Sn2AsPS6 (R3)

This crystal was derived from SnPS3 (R-3) by replacing 50% of the P by As in an ordered pattern.

Method
The geometry is from r2SCAN+rVV10 (our DFT code, 500 eV cutoff) under symmetry constraints. Single-point runs followed with the hybrid HSE06 (VASP). Values from rVV10 (our DFT code) follow a separate relaxation.

Computing times, on virtual CPUs of a shared AMD EPYC server
Method | k-points | One run
r2SCAN+rVV10 (our DFT code) | 5×5×5 | 62 s on 1 CPU
r2SCAN+rVV10 (VASP) | 5×5×5 | not given
rVV10 (our DFT code) | 5×5×5 | 38 s on 1 CPU
mBEEF (VASP) | 5×5×5 | not given
LAK (VASP) | 5×5×5 | not given
CAM-B3LYP (VASP) | 3×3×3 | not given
HSE06 (VASP) | 3×3×3 | not given
One run is the wall time to compute the 10-atom cell from scratch, at fixed geometry with those k-points, plus any analysis of its bands, orbitals and charges, which differs between methods.

A machine-learned potential finds that this structure, once disturbed, distorts and gains at least 6 meV per atom. The formation energy's elemental references include orthorhombic P and the S8 molecule.

Structure
The crystal is trigonal, R3 (No. 146, hexagonal axes), with a = 6.646 Å, c = 19.507 Å. Its sites are As 3a (0, 0, 0.4435); P 3a (0, 0, 0.5630); S 9b (0.0101, 0.4104, 0.2545), 9b (0.2713, 0.3265, 0.0779); Sn 3a (0, 0, 0.1818), 3a (0, 0, 0.8146).

Properties
Property | Method and value
Band gap (eV) | r2SCAN+rVV10 gives 1.41, HSE06 gives 1.88, rVV10 gives 0.92
Formation energy (eV/atom) | r2SCAN+rVV10 gives −0.331, rVV10 gives −0.354
Volume per atom (Å³) | r2SCAN+rVV10 gives 24.88, rVV10 gives 25.44
Bulk modulus (GPa) | rVV10 gives 26
Harmonic-mean electron mass (m_e) | rVV10 gives 0.406
Harmonic-mean hole mass (m_e) | r2SCAN+rVV10 gives 0.75, rVV10 gives 0.91

In r2SCAN+rVV10 the gap is indirect; the valence edge is mainly S p. CAM-B3LYP typically makes a semiconductor's gap 2.5 eV too wide. The hybrid CAM-B3LYP in the program VASP disagrees on the band gap, giving 4.46 eV. The cohesive energies that follow leave out zero-point motion and spin-orbit coupling. Auxiliary-field quantum Monte Carlo (AFQMC, in our DFT code with VASP) gives a cohesive energy of 3.45 ± 0.07 eV/atom at the r2SCAN+rVV10 geometry, while PBEsol gives 3.69, r2SCAN gives 3.30, Hartree-Fock gives 1.38 and the RPA on Hartree-Fock's orbitals gives 2.92.

Stability
At 0 K, r2SCAN+rVV10 finds no imaginary vibration at the zone centre.